Relaxed structures: BaZnOS

In BaZnOS, every Zn atom was replaced by Mg or Ca. Each began in the structure of BaZnOS, and the atoms and the lattice relaxed within its symmetry.

BaZnOS (P63mc), relaxed in PBEsol+U+D4 (our DFT code):
{"group": "P6_3mc", "cell": {"a": 4.007, "c": 11.818}, "sites": [["Ba", "2b", "1/3", "2/3", 0.0007], ["O", "2a", 0, 0, 0.0734], ["S", "2b", "1/3", "2/3", 0.2975], ["Zn", "2a", 0, 0, 0.2334]]}

BaZnOS (P63mc), relaxed in r2SCAN+D4 (our DFT code):
{"group": "P6_3mc", "cell": {"a": 4.043, "c": 12.006}, "sites": [["Ba", "2b", "1/3", "2/3", 0.0011], ["O", "2a", 0, 0, 0.0754], ["S", "2b", "1/3", "2/3", 0.2964], ["Zn", "2a", 0, 0, 0.2322]]}

BaZnOS (P63mc), relaxed in HSE06 (our DFT code):
{"group": "P6_3mc", "cell": {"a": 4.061, "c": 12.092}, "sites": [["Ba", "2b", "1/3", "2/3", 0.0022], ["O", "2a", 0, 0, 0.0748], ["S", "2b", "1/3", "2/3", 0.2969], ["Zn", "2a", 0, 0, 0.2312]]}

BaZnOS (P63mc), relaxed in PBEsol+D3(BJ) (SIESTA):
{"group": "P6_3mc", "cell": {"a": 4.016, "c": 11.717}, "sites": [["Ba", "2b", "1/3", "2/3", 0.0002], ["O", "2a", 0, 0, 0.0727], ["S", "2b", "1/3", "2/3", 0.2987], ["Zn", "2a", 0, 0, 0.2334]]}

BaMgOS (P63mc), relaxed in PBEsol (VASP):
{"group": "P6_3mc", "cell": {"a": 4.091, "c": 12.147}, "sites": [["Ba", "2b", "1/3", "2/3", 0.0011], ["Mg", "2a", 0, 0, 0.2295], ["O", "2a", 0, 0, 0.0727], ["S", "2b", "1/3", "2/3", 0.3017]]}

BaMgOS (P63mc), relaxed in PBEsol+U+D4 (our DFT code):
{"group": "P6_3mc", "cell": {"a": 4.075, "c": 12.071}, "sites": [["Ba", "2b", "1/3", "2/3", 0.0007], ["Mg", "2a", 0, 0, 0.2298], ["O", "2a", 0, 0, 0.0724], ["S", "2b", "1/3", "2/3", 0.302]]}

BaMgOS (P63mc), relaxed in HSE06 (our DFT code):
{"group": "P6_3mc", "cell": {"a": 4.114, "c": 12.294}, "sites": [["Ba", "2b", "1/3", "2/3", 0.002], ["Mg", "2a", 0, 0, 0.2286], ["O", "2a", 0, 0, 0.0744], ["S", "2b", "1/3", "2/3", 0.3]]}

BaMgOS (P63mc), relaxed in PBEsol+D3(BJ) (SIESTA):
{"group": "P6_3mc", "cell": {"a": 4.082, "c": 12.025}, "sites": [["Ba", "2b", "1/3", "2/3", 0], ["Mg", "2a", 0, 0, 0.2302], ["O", "2a", 0, 0, 0.0716], ["S", "2b", "1/3", "2/3", 0.3033]]}

BaCaOS (P63mc), relaxed in PBEsol (VASP):
{"group": "P6_3mc", "cell": {"a": 4.241, "c": 12.903}, "sites": [["Ba", "2b", "1/3", "2/3", 0.9942], ["Ca", "2a", 0, 0, 0.2293], ["O", "2a", 0, 0, 0.064], ["S", "2b", "1/3", "2/3", 0.3175]]}

BaCaOS (P63mc), relaxed in PBEsol+U+D4 (our DFT code):
{"group": "P6_3mc", "cell": {"a": 4.222, "c": 12.82}, "sites": [["Ba", "2b", "1/3", "2/3", 0.9941], ["Ca", "2a", 0, 0, 0.2294], ["O", "2a", 0, 0, 0.064], ["S", "2b", "1/3", "2/3", 0.3175]]}

BaCaOS (P63mc), relaxed in r2SCAN+D4 (our DFT code):
{"group": "P6_3mc", "cell": {"a": 4.285, "c": 12.954}, "sites": [["Ba", "2b", "1/3", "2/3", 0.995], ["Ca", "2a", 0, 0, 0.2294], ["O", "2a", 0, 0, 0.0647], ["S", "2b", "1/3", "2/3", 0.3158]]}

BaCaOS (P63mc), relaxed in HSE06 (our DFT code):
{"group": "P6_3mc", "cell": {"a": 4.279, "c": 13.066}, "sites": [["Ba", "2b", "1/3", "2/3", 0.9949], ["Ca", "2a", 0, 0, 0.2287], ["O", "2a", 0, 0, 0.0653], ["S", "2b", "1/3", "2/3", 0.3161]]}

BaCaOS (P63mc), relaxed in PBEsol+D3(BJ) (SIESTA):
{"group": "P6_3mc", "cell": {"a": 4.216, "c": 12.747}, "sites": [["Ba", "2b", "1/3", "2/3", 0.994], ["Ca", "2a", 0, 0, 0.2295], ["O", "2a", 0, 0, 0.0636], ["S", "2b", "1/3", "2/3", 0.3179]]}
